Relaxed structures from a DFT study of interstitial W in As2Se3 (C2/m)

They can include metastable forms and reference structures, such as a clean host or a free molecule. Learned potentials proposed many of the starting structures, and made any amorphous part.

A periodic cell (As20Se30W, charge +2), relaxed in r2SCAN+rVV10:
51
Lattice="-0.8078 0 9.4708 6.8407 -9.333 0.0162 6.8407 9.333 0.0162" pbc="T T T"
Se 4.994 -5.601 0.249
Se 4.989 -1.864 0.249
Se 5.07 1.835 0.248
Se 11.909 0.032 0.267
Se 5.117 5.603 0.271
As 9.654 -3.732 0.907
As 2.655 -1.874 1.366
As 9.562 -0.019 1.392
As 2.729 1.885 1.38
As 9.502 3.742 1.389
Se 6.852 -3.733 2.603
Se 7.147 -7.404 2.755
Se 7.146 -0.063 2.76
Se 7.179 3.676 2.831
Se 7.175 7.52 2.83
Se 3.504 -3.734 3.208
Se 10.626 -1.774 3.18
Se 3.541 0.055 3.242
Se 3.79 3.639 3.168
Se 10.383 1.809 3.258
W 9.291 -3.734 3.443
As 1.297 0.038 4.158
As 8.143 1.828 4.178
As 8.154 5.6 4.201
As 7.402 -5.455 4.265
As 7.404 -2.013 4.268
As 4.755 1.81 5.341
As 4.679 -5.595 5.406
As 4.682 -1.872 5.408
As 11.607 0.056 5.363
As 5.277 5.598 5.565
Se 9.749 -3.733 5.993
Se 2.414 -1.844 6.32
Se 9.394 -0.076 6.303
Se 2.545 1.944 6.29
Se 9.255 3.708 6.337
Se 5.699 -7.416 6.771
Se 5.642 -3.733 6.795
Se 5.696 -0.05 6.771
Se 5.865 3.599 6.919
Se 5.865 7.595 6.927
As 10.357 -1.707 8.125
As 3.513 3.571 8.109
As 3.29 -3.736 8.184
As 3.257 -0.034 8.151
As 10.099 1.897 8.17
Se 7.894 -5.597 9.178
Se 7.888 -1.872 9.178
Se 0.964 0.047 9.281
Se 7.807 1.817 9.296
Se 7.774 5.596 9.363

A periodic cell (As40Se60W, charge +2), relaxed in r2SCAN+rVV10:
101
Lattice="-13.6814 0 -0.0324 -6.0329 9.333 -9.487 -6.0329 -9.333 -9.487" pbc="T T T"
Se -13.891 -0.034 -18.694
As -16.278 -0.016 -17.683
Se -18.671 0.003 -16.294
Se -11.772 1.91 -16.262
Se -11.825 -1.824 -16.176
Se -15.461 -1.868 -15.829
Se -22.243 0.011 -15.829
Se -15.412 1.84 -15.812
As -17.694 -1.875 -14.894
As -17.66 1.865 -14.908
As -10.834 -3.736 -14.843
As -10.783 0.046 -14.825
As -11.53 3.868 -14.714
As -14.135 -3.735 -13.678
As -20.912 -1.868 -13.597
As -14.122 0.039 -13.64
As -20.938 1.888 -13.598
As -14.223 3.73 -13.63
Se -9.222 5.591 -12.979
Se -9.497 -5.619 -12.684
Se -16.337 -3.729 -12.746
Se -9.495 -1.849 -12.684
Se -16.349 -0.008 -12.668
Se -9.492 1.927 -12.672
Se -16.461 3.725 -12.62
Se -13.136 -5.617 -12.258
Se -13.129 -1.855 -12.256
Se -13.151 1.884 -12.251
Se -13.191 5.599 -12.265
Se -19.951 -3.737 -12.22
Se -19.953 -0.039 -12.204
Se -19.853 3.646 -12.093
As -8.758 -7.469 -10.857
As -15.465 -5.691 -10.943
As -15.465 -1.776 -10.936
As -8.763 -0.003 -10.853
As -8.694 -3.737 -10.779
As -15.571 1.907 -10.796
As -15.655 5.602 -10.847
As -8.666 3.678 -10.727
As -8.681 7.512 -10.737
Se -11.081 -7.442 -9.805
Se -17.874 -5.601 -9.839
Se -11.052 -3.736 -9.78
Se -17.868 -1.884 -9.85
Se -11.086 -0.027 -9.811
Se -17.901 1.793 -9.757
Se -11.063 3.736 -9.821
Se -17.956 5.592 -9.767
Se -11.076 7.472 -9.811
Se -14.632 -7.492 -9.269
Se -14.622 -3.746 -9.281
Se -7.829 -5.622 -9.237
Se -7.827 -1.849 -9.233
Se -14.637 0.022 -9.243
Se -7.855 1.896 -9.194
Se -14.727 3.756 -9.196
Se -14.723 7.467 -9.208
Se -7.85 5.605 -9.11
As -16.92 -3.738 -8.612
As -16.954 -7.481 -8.153
As -10.183 -5.61 -8.195
As -10.191 -1.851 -8.201
As -10.247 1.89 -8.193
As -17.049 3.75 -8.17
As -10.204 5.605 -8.193
As -17.05 7.479 -8.174
As -16.958 0.024 -8.147
Se -6.05 -3.721 -6.866
Se -12.573 -5.596 -6.786
Se -12.571 -1.874 -6.789
Se -5.753 -0.031 -6.755
Se -12.64 1.873 -6.81
Se -12.668 5.606 -6.77
Se -5.796 3.69 -6.696
Se -15.927 -1.782 -6.357
Se -16.263 5.595 -6.35
Se -15.942 -5.7 -6.321
Se -9.361 -3.727 -6.307
Se -9.387 0.022 -6.331
Se -16.208 1.846 -6.342
Se -9.431 3.73 -6.345
W -17.274 -3.732 -6.062
As -11.585 -3.73 -5.375
As -11.63 0.01 -5.423
As -11.665 3.752 -5.407
As -4.756 1.825 -5.342
As -5.461 -1.99 -5.211
As -8.108 1.82 -4.157
As -8.192 -1.878 -4.125
As -14.917 -0.034 -4.122
As -14.888 3.732 -4.118
As -14.489 -3.739 -3.985
Se -3.47 -0.069 -3.191
Se -10.33 1.876 -3.195
Se -10.444 -1.858 -3.15
Se -7.144 -0.021 -2.744
Se -13.923 1.895 -2.741
Se -13.84 -1.784 -2.595
As -9.549 -0.038 -1.313
Se -11.899 0.066 -0.243

A periodic cell (As20Se30W, charge +2), relaxed in r2SCAN+rVV10:
51
Lattice="-0.8078 0 9.4708 6.8407 -9.333 0.0162 6.8407 9.333 0.0162" pbc="T T T"
W 7.206 -3.563 0.21
Se 5.068 -2.069 0.214
Se 5.121 -5.417 0.261
Se 5.146 1.802 0.304
Se 11.776 0.058 0.392
Se 4.675 5.608 0.392
As 2.407 -1.885 1.301
As 2.831 1.616 1.349
As 9.453 0.196 1.368
As 9.555 3.883 1.415
As 9.299 -3.948 1.601
Se 6.948 0.121 2.625
Se 6.671 -3.578 2.712
Se 7.139 3.778 2.679
Se 7.135 7.437 2.726
Se 7.236 -7.438 2.938
Se 10.013 -1.96 3.057
Se 3.526 -0.037 3.105
Se 3.449 -3.72 3.192
Se 10.229 1.805 3.161
Se 3.777 3.666 3.459
As 7.782 -1.793 3.938
As 7.951 1.889 4.061
As 1.329 -0.011 4.154
As 8.113 5.587 4.193
As 8.377 -5.848 4.441
As 4.818 2.187 5.169
As 4.965 5.76 5.428
As 4.924 -5.666 5.474
As 4.904 -1.824 5.54
As 11.836 -0.049 5.5
Se 2.555 1.871 6.086
Se 2.619 -1.867 6.17
Se 9.49 3.637 6.165
Se 9.533 0.007 6.313
Se 9.448 -3.608 6.363
Se 5.804 3.892 6.698
Se 5.888 -7.518 6.826
Se 5.802 -3.756 6.935
Se 5.86 -0.033 6.909
Se 5.896 7.504 6.918
As 3.21 -3.752 8.06
As 3.175 4.008 8.103
As 10.088 -1.83 8.218
As 10.151 1.766 8.173
As 3.798 -0.017 8.261
Se 7.595 -5.609 8.998
Se 7.593 -1.608 8.983
Se 7.858 1.952 9.139
Se 7.724 5.583 9.197
Se 0.964 0.024 9.296

A periodic cell (As20Se30W, charge +2), relaxed in r2SCAN+rVV10 with forces of up to 0.15 eV/Å left:
51
Lattice="-0.8078 0 9.4708 6.8407 -9.333 0.0162 6.8407 9.333 0.0162" pbc="T T T"
Se 5.002 -1.81 0.321
Se 12.107 0.027 0.302
Se 5.109 -5.546 0.35
Se 5.037 1.902 0.429
Se 5.578 5.376 0.685
As 9.588 -0.102 1.199
As 2.712 1.927 1.346
As 9.572 3.811 1.26
As 2.447 -1.832 1.358
As 9.224 -3.662 1.45
Se 7.168 0.062 2.648
Se 6.993 7.331 2.566
Se 7.046 -7.398 2.798
Se 7.125 3.534 2.77
Se 3.401 -0.026 3.025
Se 6.764 -3.64 3.081
Se 3.337 3.83 3.139
Se 3.334 -3.719 3.237
Se 10.182 -1.959 3.163
Se 10.442 1.838 3.447
As 7.885 5.593 3.993
As 7.98 -5.566 4.212
As 7.959 -1.802 4.151
As 1.31 0.244 4.21
As 8.086 1.785 4.178
As 11.582 0.373 5.059
As 4.727 1.738 5.137
As 4.827 -5.429 5.378
As 4.81 -1.861 5.426
As 4.826 5.503 5.372
Se 2.379 1.723 5.909
Se 9.401 -3.712 6.277
Se 2.586 -1.88 6.399
Se 9.606 -0.097 6.405
Se 9.46 3.756 6.383
Se 5.864 -7.355 6.547
Se 5.757 0.058 6.649
Se 5.705 3.527 6.578
Se 5.964 7.299 6.683
Se 5.805 -3.629 6.837
As 10.879 -1.484 7.986
As 3.423 3.375 8.054
As 3.408 -3.665 8.21
As 10.262 2.067 8.169
As 3.303 -0.121 8.259
W 9.82 -3.617 8.842
Se 7.895 -5.477 9.021
Se 7.859 -1.83 9.119
Se 7.971 1.849 9.108
Se 0.953 -0.011 9.18
Se 7.862 5.426 9.155

A periodic cell (As40Se60W, charge +2), relaxed in r2SCAN+rVV10:
101
Lattice="-13.6814 0 -0.0324 -6.0329 9.333 -9.487 -6.0329 -9.333 -9.487" pbc="T T T"
Se -13.841 -0.031 -18.703
As -16.195 -0.062 -17.756
Se -11.861 -1.869 -16.239
Se -18.669 0.01 -16.247
Se -11.929 1.868 -16.12
Se -15.452 -1.887 -15.839
Se -22.363 0.062 -15.834
Se -15.395 1.869 -15.505
As -17.705 -1.884 -14.941
As -10.819 -3.728 -14.839
As -10.913 0.018 -14.824
As -17.74 1.769 -14.745
As -10.914 3.716 -14.66
As -14.22 0.375 -13.903
As -20.867 -1.871 -13.58
As -20.975 1.846 -13.579
As -14.195 3.919 -13.555
As -13.994 -3.817 -13.543
Se -9.457 -5.614 -12.708
Se -16.262 -3.721 -12.688
Se -9.518 5.592 -12.665
Se -9.432 -1.892 -12.626
Se -9.517 1.825 -12.623
Se -16.202 -0.116 -12.546
Se -16.416 3.763 -12.539
Se -13.139 2.006 -12.364
Se -13.14 -5.802 -12.313
Se -19.897 -3.746 -12.285
Se -12.92 -1.996 -12.201
Se -19.917 0.01 -12.213
Se -19.979 3.708 -12.205
Se -13.192 5.68 -12.074
As -8.673 -7.494 -10.877
As -14.892 -1.447 -10.926
As -15.526 -5.955 -10.843
As -8.601 -3.713 -10.798
As -15.559 2.047 -10.761
As -8.746 3.694 -10.799
As -8.655 7.437 -10.804
As -8.692 -0.064 -10.732
As -15.608 5.641 -10.742
W -15.932 -3.59 -10.11
Se -17.873 -5.473 -9.971
Se -10.999 -7.492 -9.909
Se -10.999 -3.888 -9.886
Se -17.933 -1.866 -9.848
Se -11.057 -0.053 -9.8
Se -17.873 1.884 -9.773
Se -11.087 3.718 -9.817
Se -11.05 7.525 -9.812
Se -17.984 5.574 -9.727
Se -7.794 -5.614 -9.177
Se -7.83 -1.906 -9.157
Se -14.487 0.09 -9.174
Se -7.847 1.878 -9.165
Se -7.844 5.581 -9.186
Se -14.745 7.528 -9.172
Se -14.668 3.793 -9.142
Se -14.721 -7.459 -8.995
Se -14.151 -3.911 -8.766
As -10.136 -5.592 -8.345
As -17.046 -0.059 -8.19
As -10.197 1.882 -8.216
As -10.182 5.598 -8.197
As -17.185 7.479 -8.195
As -17.412 -3.671 -8.097
As -10.292 -1.887 -8.115
As -17.034 3.771 -8.115
As -17.013 -7.435 -8.033
Se -12.678 -2.002 -6.885
Se -5.691 0.011 -6.793
Se -12.657 5.638 -6.836
Se -12.664 -5.833 -6.673
Se -12.604 1.909 -6.71
Se -5.742 3.714 -6.7
Se -16.362 -1.974 -6.355
Se -9.378 -0.081 -6.435
Se -9.395 3.769 -6.393
Se -16.398 -5.551 -6.338
Se -9.516 -3.78 -6.284
Se -6.105 -3.729 -6.268
Se -16.17 1.849 -6.306
Se -16.245 5.644 -6.328
As -11.782 -3.774 -5.47
As -11.627 3.779 -5.419
As -11.478 0.179 -5.265
As -4.7 1.864 -5.324
As -4.842 -1.841 -5.233
As -8.085 1.763 -4.321
As -14.879 -0.054 -4.179
As -14.917 3.699 -4.246
As -14.905 -3.777 -4.107
As -8.127 -1.888 -4.075
Se -10.436 1.751 -3.574
Se -3.412 -0.006 -3.18
Se -10.366 -1.849 -3.093
Se -13.873 1.834 -2.875
Se -7.107 0.012 -2.848
Se -13.923 -1.921 -2.732
As -9.62 -0.098 -1.258
Se -11.931 -0.044 -0.338

A periodic cell (As40Se60W), relaxed in r2SCAN+rVV10:
101
Lattice="-13.6814 0 -0.0324 -6.0329 9.333 -9.487 -6.0329 -9.333 -9.487" pbc="T T T"
Se -13.834 -0.035 -18.705
As -16.23 -0.071 -17.721
Se -18.634 -0.004 -16.312
Se -11.819 -1.82 -16.183
Se -11.747 1.899 -16.245
Se -15.408 -1.853 -15.852
Se -22.204 0.001 -15.857
Se -15.384 1.88 -15.786
As -17.649 1.877 -14.959
As -10.841 -3.733 -14.894
As -17.628 -1.867 -14.91
As -10.695 0.056 -14.821
As -11.74 3.858 -14.748
As -14.047 -3.731 -13.736
As -20.866 -1.869 -13.657
As -14.114 0.049 -13.731
As -14.363 3.754 -13.699
As -20.879 1.878 -13.618
Se -16.258 -3.726 -12.79
Se -9.433 -5.59 -12.701
Se -9.434 -1.874 -12.692
Se -16.318 -0.011 -12.749
Se -9.457 1.872 -12.685
Se -16.601 3.701 -12.582
Se -13.078 -5.631 -12.364
Se -13.06 -1.838 -12.362
Se -19.86 -3.738 -12.301
Se -19.9 -0.066 -12.278
Se -13.204 1.936 -12.319
Se -20.032 3.69 -12.252
Se -13.406 5.604 -12.255
Se -9.99 5.612 -12.291
As -15.405 -5.662 -10.98
As -15.395 -1.811 -10.963
As -8.71 -7.473 -10.922
As -8.7 -0.002 -10.918
As -15.575 1.931 -10.88
As -15.748 5.596 -10.893
As -8.567 -3.739 -10.77
As -8.477 3.692 -10.816
As -8.463 7.512 -10.807
Se -11.026 -7.442 -9.86
Se -17.778 -5.567 -9.884
Se -17.762 -1.917 -9.898
Se -11.021 -0.026 -9.865
Se -10.956 -3.735 -9.828
Se -17.909 1.749 -9.787
Se -11.108 3.707 -9.764
Se -11.113 7.506 -9.752
Se -18.048 5.599 -9.724
Se -14.462 -3.738 -9.431
Se -14.596 -7.488 -9.337
Se -14.595 0.016 -9.303
Se -14.735 3.756 -9.252
Se -14.737 7.456 -9.266
Se -7.747 -5.625 -9.238
Se -7.738 -1.847 -9.237
Se -7.794 1.916 -9.221
Se -7.77 5.606 -9.204
As -16.735 -3.738 -8.463
As -16.94 -7.475 -8.328
As -10.108 -5.634 -8.257
As -10.11 -1.837 -8.265
As -16.938 0.008 -8.312
As -10.233 5.609 -8.288
As -10.192 1.946 -8.241
As -17.048 3.75 -8.197
As -17.052 7.458 -8.195
Se -5.846 -3.747 -7.007
Se -12.535 -5.629 -6.927
Se -12.53 -1.838 -6.929
Se -5.737 -0.025 -6.763
Se -12.598 1.877 -6.829
Se -12.605 5.603 -6.804
Se -5.786 3.693 -6.702
Se -16.174 1.853 -6.38
Se -9.369 3.725 -6.368
Se -16.258 5.595 -6.419
Se -16.057 -5.509 -6.254
Se -9.382 -3.728 -6.294
Se -16.064 -1.959 -6.254
Se -9.35 -0.003 -6.308
As -11.648 -3.727 -5.505
As -11.614 0 -5.475
As -11.593 3.743 -5.428
As -5.716 -1.997 -5.282
As -4.673 1.81 -5.345
W -3.82 -3.729 -5.064
As -14.944 -3.745 -5.014
As -8.104 1.815 -4.264
As -8.332 -1.891 -4.215
As -14.831 3.729 -4.173
As -14.851 -0.017 -4.131
Se -10.303 1.884 -3.273
Se -3.427 -0.004 -3.204
Se -10.585 -1.86 -3.114
Se -7.186 -0.064 -2.839
Se -13.871 1.925 -2.793
Se -13.986 -1.809 -2.745
As -9.549 -0.075 -1.405
Se -11.896 0.111 -0.289

A periodic cell (As20Se30W), relaxed in r2SCAN+rVV10 with forces of up to 0.16 eV/Å left:
51
Lattice="-0.8078 0 9.4708 6.8407 -9.333 0.0162 6.8407 9.333 0.0162" pbc="T T T"
Se 5.091 -1.87 0.085
Se 5.118 1.868 0.304
Se 4.999 -5.62 0.447
Se 11.853 -0.103 0.433
Se 5.011 5.594 0.39
As 2.652 -1.895 1.002
As 9.321 3.824 1.112
As 9.233 -3.8 1.421
As 9.459 -0.15 1.373
As 2.357 2.108 1.575
Se 6.851 -7.704 2.433
Se 6.805 -3.559 2.433
Se 7.096 3.774 2.84
Se 7.224 7.407 2.833
Se 3.616 -3.807 3.011
Se 7.209 0.08 2.972
W 5.445 -5.752 3.071
Se 10.408 1.805 3.129
Se 10.267 -1.917 3.166
Se 2.9 3.734 3.323
Se 3.56 -0.008 3.369
As 1.215 -0.059 4.118
As 8.234 2.051 4.248
As 8.268 5.503 4.179
As 7.45 -4.89 4.296
As 8.337 -1.498 4.53
As 4.688 -1.522 4.99
As 11.806 -0.062 5.411
As 4.829 2.031 5.361
As 4.864 -5.688 5.466
As 4.97 5.599 5.475
Se 9.432 3.679 6.146
Se 2.627 -1.852 6.173
Se 9.429 0.028 6.176
Se 9.565 -3.723 6.339
Se 2.614 1.967 6.317
Se 5.794 0.125 6.533
Se 5.877 -7.67 6.805
Se 5.773 -3.855 6.79
Se 5.898 3.767 6.833
Se 5.878 7.454 6.812
As 3.55 -3.513 7.853
As 10.178 -2.09 8.243
As 3.345 0.244 8.152
As 3.493 3.686 8.355
As 10.277 1.755 8.521
Se 1.006 -0.061 9.017
Se 7.789 -1.953 9.147
Se 7.861 1.827 9.116
Se 7.73 5.64 9.114
Se 7.791 -5.686 9.261

A periodic cell (As40Se60W), relaxed in r2SCAN+rVV10:
101
Lattice="-13.6814 0 -0.0324 -6.0329 9.333 -9.487 -6.0329 -9.333 -9.487" pbc="T T T"
Se -13.889 -0.025 -18.631
As -16.234 -0.003 -17.657
Se -11.673 -1.929 -16.157
Se -11.711 1.792 -16.235
Se -18.593 0.095 -16.088
Se -15.37 1.864 -15.853
Se -15.45 -1.908 -15.823
Se -22.111 -0.059 -15.736
As -17.575 2.022 -14.851
As -10.81 3.709 -14.888
As -10.664 -3.816 -14.797
As -10.678 -0.069 -14.772
As -17.457 -1.53 -14.577
As -21.005 -1.738 -13.862
As -14.03 -0.009 -13.714
As -20.915 1.902 -13.659
As -14.094 3.744 -13.69
As -14.029 -3.724 -13.57
Se -9.439 -5.679 -12.78
Se -9.453 -1.905 -12.784
Se -16.338 0.004 -12.844
Se -9.465 1.871 -12.696
Se -16.303 3.74 -12.74
Se -9.479 5.594 -12.673
Se -16.257 -3.756 -12.614
Se -19.91 0.002 -12.415
Se -13.067 -1.852 -12.253
Se -13.088 1.794 -12.335
Se -13.158 5.599 -12.313
Se -13.064 -5.579 -12.206
Se -19.95 -3.807 -12.184
Se -19.894 3.748 -12.242
As -15.449 5.759 -11.056
As -8.676 -7.553 -10.766
As -15.477 -5.606 -10.826
As -8.532 -3.735 -10.848
As -15.545 -1.963 -10.836
As -8.735 0.088 -10.809
As -8.767 7.348 -10.757
As -15.504 1.862 -10.681
As -8.61 3.694 -10.678
Se -11.056 -0.092 -9.954
Se -17.913 1.85 -9.975
Se -17.916 -1.937 -9.898
Se -17.945 5.66 -9.901
Se -11.101 7.482 -9.868
Se -11.047 -7.458 -9.797
Se -17.844 -5.684 -9.807
Se -11.075 -3.728 -9.791
Se -11.118 3.665 -9.799
Se -14.609 7.501 -9.353
Se -7.8 -1.915 -9.259
Se -14.596 -7.47 -9.211
Se -7.806 -5.609 -9.206
Se -14.662 -3.67 -9.162
Se -14.736 -0.031 -9.211
Se -7.815 1.857 -9.209
Se -14.717 3.727 -9.104
Se -7.889 5.548 -9.134
As -17.201 3.781 -8.356
As -16.977 7.451 -8.386
As -10.229 -1.892 -8.345
As -17.116 -0.081 -8.317
As -16.973 -7.424 -8.218
As -10.175 -5.57 -8.249
As -17.006 -3.734 -8.158
As -10.437 2.03 -8.061
As -10.433 5.55 -8.143
Se -12.863 1.594 -7.13
Se -12.884 5.78 -7.029
Se -12.598 -5.552 -6.789
Se -5.778 -3.754 -6.757
Se -12.604 -1.873 -6.767
Se -5.753 0.033 -6.664
Se -5.769 3.715 -6.63
Se -16.146 1.795 -6.461
Se -16.101 5.48 -6.535
Se -16.213 -5.582 -6.382
Se -16.257 -1.851 -6.421
W -14.25 3.583 -6.406
Se -9.365 -3.723 -6.319
Se -9.862 3.716 -6.334
Se -9.426 0.032 -6.127
As -11.596 -3.724 -5.396
As -4.775 -1.858 -5.359
As -11.771 0.031 -5.426
As -12.176 4.315 -5.27
As -4.626 1.929 -5.228
As -8.219 -1.687 -4.413
As -8.128 1.957 -4.205
As -14.878 -3.742 -4.094
As -14.82 -0.053 -4.051
As -14.779 3.64 -4.044
Se -10.316 -1.834 -3.208
Se -3.422 -0.038 -3.205
Se -10.312 1.973 -3.15
Se -7.104 0.092 -2.94
Se -13.872 -1.922 -2.71
Se -13.858 1.701 -2.589
As -9.461 0.117 -1.383
Se -11.815 -0.009 -0.368

A periodic cell (As20Se30W), relaxed in r2SCAN+rVV10 with forces of up to 0.20 eV/Å left:
51
Lattice="-0.8078 0 9.4708 6.8407 -9.333 0.0162 6.8407 9.333 0.0162" pbc="T T T"
Se 11.89 -0.223 0.226
Se 4.98 5.713 0.247
Se 5.027 -1.832 0.276
Se 5.114 -5.585 0.384
Se 5.038 1.874 0.463
As 8.201 -0.35 0.742
As 8.168 -3.394 0.751
W 10.14 -1.889 1.058
As 2.502 -1.822 1.266
As 9.644 3.88 1.408
As 2.774 1.911 1.579
Se 7.132 7.407 2.712
Se 7.154 -7.461 2.89
Se 7.251 3.614 2.889
Se 3.523 -3.691 3.151
Se 6.964 -3.664 3.229
Se 3.464 -0.054 3.159
Se 7.054 0.038 3.217
Se 3.499 3.745 3.167
Se 10.491 1.855 3.34
Se 10.324 -1.879 3.363
As 1.242 -0.012 4.128
As 8.158 5.543 4.148
As 7.978 -1.87 4.373
As 8.352 -5.748 4.489
As 8.331 1.947 4.467
As 11.712 0.429 5.081
As 4.784 -5.465 5.296
As 4.813 1.832 5.304
As 5.111 5.406 5.326
As 4.842 -1.806 5.528
Se 2.538 1.78 6.144
Se 9.657 -3.841 6.168
Se 9.658 0.043 6.233
Se 9.409 3.819 6.247
Se 2.614 -1.87 6.38
Se 6.153 7.237 6.542
Se 5.907 -7.263 6.577
Se 5.921 3.54 6.71
Se 5.759 -3.714 6.843
Se 5.769 0.086 6.822
As 10.824 -1.884 7.814
As 3.404 -3.687 8.199
Se 7.985 -1.886 8.293
As 3.305 0.003 8.32
As 10.222 1.822 8.348
As 3.302 3.771 8.343
Se 7.866 -5.654 9.145
Se 7.95 1.891 9.129
Se 0.935 -0.036 9.19
Se 7.83 5.5 9.273

A periodic cell (As20Se30W, charge -2), relaxed in r2SCAN+rVV10 with forces of up to 0.14 eV/Å left:
51
Lattice="-0.8078 0 9.4708 6.8407 -9.333 0.0162 6.8407 9.333 0.0162" pbc="T T T"
Se 5.111 1.952 0.203
Se 5.124 -5.577 0.34
Se 5.149 -1.825 0.275
Se 11.856 -0.078 0.337
Se 4.54 5.668 0.487
As 9.014 -3.679 1.04
As 2.826 -1.863 1.236
As 9.43 0.088 1.223
As 2.786 1.83 1.309
As 9.668 3.74 1.388
Se 7.039 0.125 2.559
Se 7.136 -7.687 2.7
Se 7.161 3.795 2.744
Se 6.509 -4.205 2.794
Se 7.188 7.378 2.782
Se 10.298 1.84 3.193
Se 3.804 3.766 3.176
Se 3.568 -0.003 3.27
W 8.805 -3.876 3.476
Se 3.54 -3.783 3.468
Se 10.365 -1.724 3.467
As 8.011 1.855 3.997
As 1.315 -0.103 4.099
As 8.075 -1.571 4.209
As 8.114 5.568 4.215
As 7.298 -5.838 4.306
As 4.587 2.187 5.025
As 4.74 -5.614 5.45
As 4.959 -1.821 5.421
As 11.741 -0.095 5.492
As 4.97 5.707 5.458
Se 9.447 -3.729 6.078
Se 2.712 -1.874 6.312
Se 2.541 1.916 6.261
Se 9.547 0.136 6.372
Se 9.324 3.715 6.527
Se 5.783 0.057 6.741
Se 5.723 3.741 6.701
Se 5.835 -3.806 6.756
Se 5.792 -7.453 6.913
Se 5.857 7.455 6.925
As 3.414 -3.758 8.14
As 3.599 0.027 8.066
As 10.313 1.887 8.15
As 3.236 3.677 8.116
As 10.085 -1.763 8.255
Se 7.713 -1.396 8.864
Se 7.755 -5.966 9.089
Se 7.945 5.633 9.21
Se 1.108 -0.079 9.311
Se 7.884 1.979 9.296

A periodic cell (As20Se30W, charge -2), relaxed in r2SCAN+rVV10 with forces of up to 0.13 eV/Å left:
51
Lattice="-0.8078 0 9.4708 6.8407 -9.333 0.0162 6.8407 9.333 0.0162" pbc="T T T"
Se 5.052 1.732 0.341
Se 5.17 5.603 0.312
Se 4.91 -5.574 0.391
Se 4.919 -1.89 0.384
Se 11.885 0.131 0.363
As 9.562 -0.149 1.248
As 2.728 2.012 1.224
As 9.666 -3.736 1.313
As 2.455 -1.525 1.326
As 9.253 3.387 1.361
Se 7.217 -3.735 2.729
Se 6.904 3.176 2.677
Se 6.928 7.995 2.692
Se 7.036 -7.201 2.793
Se 7.042 -0.291 2.817
Se 3.345 0.022 3.124
Se 10.169 1.851 3.149
Se 10.445 -1.818 3.205
Se 3.591 3.673 3.191
Se 3.712 -3.722 3.356
As 7.64 5.615 3.691
As 8.182 -5.513 4.105
As 8.2 -1.973 4.122
As 1.086 0.25 4.108
As 7.909 1.614 4.13
As 5.408 5.589 4.794
As 4.422 -5.367 5.043
As 4.426 -2.083 5.042
As 12.03 0.013 5.675
As 5.205 1.861 5.667
Se 2.242 -1.825 6.156
Se 2.856 1.905 6.243
Se 9.079 3.712 6.172
W 7.279 5.614 6.241
Se 9.79 -3.739 6.348
Se 9.683 -0.035 6.26
Se 5.649 -3.727 6.392
Se 5.801 -7.399 6.961
Se 5.815 -0.063 6.964
Se 6.05 3.579 7.251
Se 6.036 7.633 7.25
As 10.354 -2.017 8.029
As 3.525 3.882 8.027
As 3.507 0.036 8.159
As 10.347 1.841 8.196
As 3.337 -3.74 8.389
Se 7.787 5.604 8.923
Se 7.914 -5.511 9.164
Se 7.907 -1.96 9.174
Se 0.964 0.163 9.218
Se 7.797 1.697 9.242

A periodic cell (As40Se60W, charge -2), relaxed in r2SCAN+rVV10:
101
Lattice="-13.6814 0 -0.0324 -6.0329 9.333 -9.487 -6.0329 -9.333 -9.487" pbc="T T T"
Se -13.867 0.061 -18.561
As -16.169 -0.121 -17.69
Se -18.727 -0.216 -16.235
Se -11.84 1.9 -16.198
Se -11.794 -1.862 -16.132
Se -15.433 -1.893 -15.865
Se -22.281 -0.006 -15.875
Se -15.551 1.798 -15.782
As -17.678 -1.948 -14.897
As -17.824 1.685 -14.926
As -10.793 3.735 -14.859
As -10.814 0.002 -14.824
As -10.686 -3.721 -14.716
As -14.474 3.935 -13.945
As -20.966 -1.902 -13.631
As -13.957 -3.726 -13.499
As -13.993 -0.001 -13.514
As -20.742 1.904 -13.464
W -18.564 5.613 -12.768
Se -9.507 -5.631 -12.694
Se -9.507 -1.822 -12.69
Se -16.264 -0.047 -12.654
Se -9.363 1.906 -12.69
Se -16.629 3.777 -12.733
Se -16.236 -3.722 -12.579
Se -13.253 5.596 -12.562
Se -9.307 5.599 -12.607
Se -19.948 -3.727 -12.257
Se -13 -5.551 -12.154
Se -13.006 -1.892 -12.159
Se -19.894 -0.048 -12.2
Se -13.153 1.798 -12.12
Se -19.74 3.541 -11.81
As -8.689 3.867 -10.954
As -8.701 7.34 -10.953
As -15.531 -5.56 -10.769
As -15.536 -1.895 -10.763
As -15.439 1.801 -10.844
As -15.546 5.599 -10.788
As -8.619 -7.465 -10.704
As -8.786 -3.74 -10.659
As -8.613 0.007 -10.703
Se -17.928 5.599 -9.959
Se -11.05 3.749 -9.87
Se -11.059 7.458 -9.864
Se -11.031 -7.451 -9.829
Se -17.855 -5.575 -9.833
Se -11.122 -3.73 -9.756
Se -17.857 -1.884 -9.814
Se -11.021 -0.017 -9.826
Se -17.941 1.801 -9.705
Se -14.696 -7.576 -9.197
Se -14.677 0.116 -9.186
Se -14.688 3.762 -9.225
Se -7.837 5.611 -9.188
Se -14.7 7.452 -9.225
Se -7.873 -5.585 -9.149
Se -14.603 -3.721 -9.116
Se -7.874 -1.875 -9.139
Se -7.819 1.821 -9.077
As -10.186 5.607 -8.289
As -17.066 -7.467 -8.219
As -10.403 -5.771 -8.168
As -10.363 -1.688 -8.162
As -17.05 0.012 -8.201
As -10.119 2.005 -8.211
As -17.035 3.624 -8.196
As -17.036 7.592 -8.193
As -16.94 -3.732 -8.075
Se -12.764 -6.121 -7.002
Se -12.737 -1.343 -6.925
Se -5.697 -3.733 -6.788
Se -12.674 5.606 -6.78
Se -5.788 -0.03 -6.711
Se -12.678 2.092 -6.745
Se -5.753 3.745 -6.644
Se -16.246 1.89 -6.381
Se -9.383 3.765 -6.39
Se -16.22 -5.63 -6.335
Se -16.209 -1.86 -6.311
Se -9.472 0.081 -6.301
Se -16.163 5.611 -6.267
Se -9.133 -3.722 -6.139
As -12.154 -3.701 -5.766
As -4.761 -1.869 -5.36
As -11.741 0.219 -5.411
As -11.629 3.835 -5.419
As -4.778 1.879 -5.33
As -14.371 -3.764 -4.775
As -8.445 -2.055 -4.466
As -14.928 3.773 -4.145
As -14.745 -0.046 -4.002
As -7.946 1.875 -4.02
Se -10.599 -1.902 -3.253
Se -3.361 -0.029 -3.205
Se -10.223 1.942 -3.17
Se -13.872 1.907 -2.733
Se -7.114 0.085 -2.632
Se -13.728 -1.661 -2.347
As -9.425 0.069 -1.364
Se -11.909 0.06 -0.239
